Relaxed structures: PbZrO3

The crystal structure of PbZrO3 was changed from Pm-3m to P4mm or Pmmm. The composition was held, and the atoms and the lattice relaxed within each structure's symmetry.

PbZrO3 (P4mm), unstable to distortion according to a learned potential, relaxed in PBE (Quantum ESPRESSO):
{"group": "P4mm", "cell": {"a": 4.161, "c": 4.324}, "sites": [["O", "1b", 0.5, 0.5, 0.0198], ["O", "2c", 0, 0.5, 0.4853], ["Pb", "1a", 0, 0, 0.1362], ["Zr", "1b", 0.5, 0.5, 0.5635]]}
